Crystal record: Hf2Ti2CN3 (Cm)

The starting structure is that of HfN (Fm-3m), with 1/4 of the N replaced by C and 1/2 of the Hf replaced by Ti in one ordered arrangement.

VASP relaxed the cell in r2SCAN, with PBE PAW potentials (C, N, Ti_sv, Hf_pv), a 520 eV cutoff, Gaussian smearing of 0.1 eV. A copy was also relaxed with PBE (VASP) and the machine-learned potential PET-MAD-S 1.6.

Computing times, on virtual CPUs of a shared server
Method | k-points | One run
r2SCAN (VASP) | 12×12×7 | not given
r2SCAN (GPAW) | 12×12×7 | 20 min on 8 CPUs
PBE (VASP) | 12×12×7 | not given
revTPSS (VASP) | 12×12×7 | not given
PET-MAD-S 1.6 | n/a | under 1 s on 1 CPU
One run is the wall time to compute the 8-atom cell from scratch, at fixed geometry with those k-points, plus any analysis of its bands, orbitals and charges, which differs between methods.

The density of states is a broadened average over interpolated bands, and can be 20% or more from the value at the Fermi level itself. The formation energy's elemental references include diamond-cubic C.

Monoclinic, Cm (No. 8), with a = 10.311 Å, b = 3.129 Å, c = 5.425 Å, β = 100.1°
C 2a (0.8805, 0, 0.627)
N 2a (0.3782, 0, 0.126), 2a (0.1225, 0, 0.371), 2a (0.6207, 0, 0.876)
Ti 2a (0.9981, 0, 0.994), 2a (0.4979, 0, 0.503)
Hf 2a (0.2506, 0, 0.749), 2a (0.7514, 0, 0.252)

At 0 K, PET-MAD-S 1.6 finds no imaginary vibration in a supercell of 64 atoms.

Property | r2SCAN | PBE | PET-MAD-S 1.6
Formation energy (eV/atom) | −1.781 | −1.556 | −1.769
Volume per atom (Å³) | 10.77 | 10.88 | 10.82
Bulk modulus (GPa) | n/a | n/a | 236
Density of states at E_F (states/eV per atom) | 0.35 | 0.36 | n/a

It has no band gap in r2SCAN, and the states at the Fermi level are mainly Ti d.